Relaxed structures: AlB2

In AlB2, one Al atom in 8 was replaced by Si, Ge or Sn. All runs used one cell of 24 atoms, in which the atoms and the lattice relaxed.

AlB2 (P6/mmm), relaxed in r2SCAN+D3(BJ) (our DFT code):
{"group": "P6/mmm", "cell": {"a": 2.983, "c": 3.245}, "sites": [["Al", "1a", 0, 0, 0], ["B", "2d", "1/3", "2/3", 0.5]]}

AlB2 (P6/mmm), relaxed in HSEsol (our DFT code):
{"group": "P6/mmm", "cell": {"a": 2.986, "c": 3.252}, "sites": [["Al", "1a", 0, 0, 0], ["B", "2d", "1/3", "2/3", 0.5]]}

Si substituting for Al in AlB2 (P6/mmm), 1 in 8, relaxed in r2SCAN (our DFT code):
{"group": "P6/mmm", "cell": {"a": 5.988, "c": 6.58}, "sites": [["Al", "1b", 0, 0, 0.5], ["Al", "3f", 0, 0.5, 0], ["Al", "3g", 0, 0.5, 0.5], ["B", "4h", "1/3", "2/3", 0.2514], ["B", "12o", 0.1668, 0.3335, 0.2526], ["Si", "1a", 0, 0, 0]]}

Si substituting for Al in AlB2 (P6/mmm), 1 in 8, relaxed in PBEsol (our DFT code):
{"group": "P6/mmm", "cell": {"a": 5.996, "c": 6.569}, "sites": [["Al", "1b", 0, 0, 0.5], ["Al", "3f", 0, 0.5, 0], ["Al", "3g", 0, 0.5, 0.5], ["B", "4h", "1/3", "2/3", 0.2519], ["B", "12o", 0.1667, 0.3335, 0.2523], ["Si", "1a", 0, 0, 0]]}

Si substituting for Al in AlB2 (P6/mmm), 1 in 8, relaxed in r2SCAN+D3(BJ) (our DFT code):
{"group": "P6/mmm", "cell": {"a": 5.965, "c": 6.535}, "sites": [["Al", "1b", 0, 0, 0.5], ["Al", "3f", 0, 0.5, 0], ["Al", "3g", 0, 0.5, 0.5], ["B", "4h", "1/3", "2/3", 0.2513], ["B", "12o", 0.1667, 0.3334, 0.2522], ["Si", "1a", 0, 0, 0]]}

Si substituting for Al in AlB2 (P6/mmm), 1 in 8, relaxed in OFR2 (VASP):
{"group": "P6/mmm", "cell": {"a": 6.014, "c": 6.621}, "sites": [["Al", "1b", 0, 0, 0.5], ["Al", "3f", 0, 0.5, 0], ["Al", "3g", 0, 0.5, 0.5], ["B", "4h", "1/3", "2/3", 0.2521], ["B", "12o", 0.1668, 0.3336, 0.2531], ["Si", "1a", 0, 0, 0]]}

Si substituting for Al in AlB2 (P6/mmm), 1 in 8, relaxed in HSE06 (our DFT code):
{"group": "P6/mmm", "cell": {"a": 5.987, "c": 6.579}, "sites": [["Al", "1b", 0, 0, 0.5], ["Al", "3f", 0, 0.5, 0], ["Al", "3g", 0, 0.5, 0.5], ["B", "4h", "1/3", "2/3", 0.252], ["B", "12o", 0.1668, 0.3336, 0.2529], ["Si", "1a", 0, 0, 0]]}

Si substituting for Al in AlB2 (P6/mmm), 1 in 8, relaxed in HSEsol (our DFT code):
{"group": "P6/mmm", "cell": {"a": 5.971, "c": 6.542}, "sites": [["Al", "1b", 0, 0, 0.5], ["Al", "3f", 0, 0.5, 0], ["Al", "3g", 0, 0.5, 0.5], ["B", "4h", "1/3", "2/3", 0.2519], ["B", "12o", 0.1668, 0.3335, 0.2526], ["Si", "1a", 0, 0, 0]]}

Ge substituting for Al in AlB2 (P6/mmm), 1 in 8, relaxed in r2SCAN (our DFT code):
{"group": "P6/mmm", "cell": {"a": 6.013, "c": 6.672}, "sites": [["Al", "1b", 0, 0, 0.5], ["Al", "3f", 0, 0.5, 0], ["Al", "3g", 0, 0.5, 0.5], ["B", "4h", "1/3", "2/3", 0.2538], ["B", "12o", 0.1676, 0.3353, 0.2591], ["Ge", "1a", 0, 0, 0]]}

Ge substituting for Al in AlB2 (P6/mmm), 1 in 8, relaxed in PBEsol (our DFT code):
{"group": "P6/mmm", "cell": {"a": 6.018, "c": 6.648}, "sites": [["Al", "1b", 0, 0, 0.5], ["Al", "3f", 0, 0.5, 0], ["Al", "3g", 0, 0.5, 0.5], ["B", "4h", "1/3", "2/3", 0.2542], ["B", "12o", 0.1676, 0.3352, 0.2584], ["Ge", "1a", 0, 0, 0]]}

Ge substituting for Al in AlB2 (P6/mmm), 1 in 8, relaxed in r2SCAN+D3(BJ) (our DFT code):
{"group": "P6/mmm", "cell": {"a": 5.99, "c": 6.63}, "sites": [["Al", "1b", 0, 0, 0.5], ["Al", "3f", 0, 0.5, 0], ["Al", "3g", 0, 0.5, 0.5], ["B", "4h", "1/3", "2/3", 0.2536], ["B", "12o", 0.1676, 0.3353, 0.2588], ["Ge", "1a", 0, 0, 0]]}

Ge substituting for Al in AlB2 (P6/mmm), 1 in 8, relaxed in OFR2 (VASP):
{"group": "P6/mmm", "cell": {"a": 6.036, "c": 6.705}, "sites": [["Al", "1b", 0, 0, 0.5], ["Al", "3f", 0, 0.5, 0], ["Al", "3g", 0, 0.5, 0.5], ["B", "4h", "1/3", "2/3", 0.2545], ["B", "12o", 0.1676, 0.3352, 0.2593], ["Ge", "1a", 0, 0, 0]]}

Ge substituting for Al in AlB2 (P6/mmm), 1 in 8, relaxed in HSE06 (our DFT code):
{"group": "P6/mmm", "cell": {"a": 6.011, "c": 6.661}, "sites": [["Al", "1b", 0, 0, 0.5], ["Al", "3f", 0, 0.5, 0], ["Al", "3g", 0, 0.5, 0.5], ["B", "4h", "1/3", "2/3", 0.2544], ["B", "12o", 0.1677, 0.3353, 0.2587], ["Ge", "1a", 0, 0, 0]]}

Ge substituting for Al in AlB2 (P6/mmm), 1 in 8, relaxed in HSEsol (our DFT code):
{"group": "P6/mmm", "cell": {"a": 5.995, "c": 6.623}, "sites": [["Al", "1b", 0, 0, 0.5], ["Al", "3f", 0, 0.5, 0], ["Al", "3g", 0, 0.5, 0.5], ["B", "4h", "1/3", "2/3", 0.2543], ["B", "12o", 0.1677, 0.3353, 0.2583], ["Ge", "1a", 0, 0, 0]]}

Sn substituting for Al in AlB2 (P6/mmm), 1 in 8, relaxed in r2SCAN (our DFT code):
{"group": "P6/mmm", "cell": {"a": 6.033, "c": 6.839}, "sites": [["Al", "1b", 0, 0, 0.5], ["Al", "3f", 0, 0.5, 0], ["Al", "3g", 0, 0.5, 0.5], ["B", "4h", "1/3", "2/3", 0.2543], ["B", "12o", 0.1684, 0.3367, 0.266], ["Sn", "1a", 0, 0, 0]]}

Sn substituting for Al in AlB2 (P6/mmm), 1 in 8, relaxed in PBEsol (our DFT code):
{"group": "P6/mmm", "cell": {"a": 6.045, "c": 6.804}, "sites": [["Al", "1b", 0, 0, 0.5], ["Al", "3f", 0, 0.5, 0], ["Al", "3g", 0, 0.5, 0.5], ["B", "4h", "1/3", "2/3", 0.2539], ["B", "12o", 0.1684, 0.3368, 0.2657], ["Sn", "1a", 0, 0, 0]]}

Sn substituting for Al in AlB2 (P6/mmm), 1 in 8, relaxed in r2SCAN+D3(BJ) (our DFT code):
{"group": "P6/mmm", "cell": {"a": 6.01, "c": 6.793}, "sites": [["Al", "1b", 0, 0, 0.5], ["Al", "3f", 0, 0.5, 0], ["Al", "3g", 0, 0.5, 0.5], ["B", "4h", "1/3", "2/3", 0.2537], ["B", "12o", 0.1684, 0.3368, 0.2656], ["Sn", "1a", 0, 0, 0]]}

Sn substituting for Al in AlB2 (P6/mmm), 1 in 8, relaxed in OFR2 (VASP):
{"group": "P6/mmm", "cell": {"a": 6.059, "c": 6.882}, "sites": [["Al", "1b", 0, 0, 0.5], ["Al", "3f", 0, 0.5, 0], ["Al", "3g", 0, 0.5, 0.5], ["B", "4h", "1/3", "2/3", 0.2554], ["B", "12o", 0.1683, 0.3366, 0.2671], ["Sn", "1a", 0, 0, 0]]}

Sn substituting for Al in AlB2 (P6/mmm), 1 in 8, relaxed in HSE06 (our DFT code):
{"group": "P6/mmm", "cell": {"a": 6.036, "c": 6.817}, "sites": [["Al", "1b", 0, 0, 0.5], ["Al", "3f", 0, 0.5, 0], ["Al", "3g", 0, 0.5, 0.5], ["B", "4h", "1/3", "2/3", 0.2541], ["B", "12o", 0.1684, 0.3368, 0.2652], ["Sn", "1a", 0, 0, 0]]}

Sn substituting for Al in AlB2 (P6/mmm), 1 in 8, relaxed in HSEsol (our DFT code):
{"group": "P6/mmm", "cell": {"a": 6.022, "c": 6.768}, "sites": [["Al", "1b", 0, 0, 0.5], ["Al", "3f", 0, 0.5, 0], ["Al", "3g", 0, 0.5, 0.5], ["B", "4h", "1/3", "2/3", 0.2538], ["B", "12o", 0.1684, 0.3369, 0.2646], ["Sn", "1a", 0, 0, 0]]}
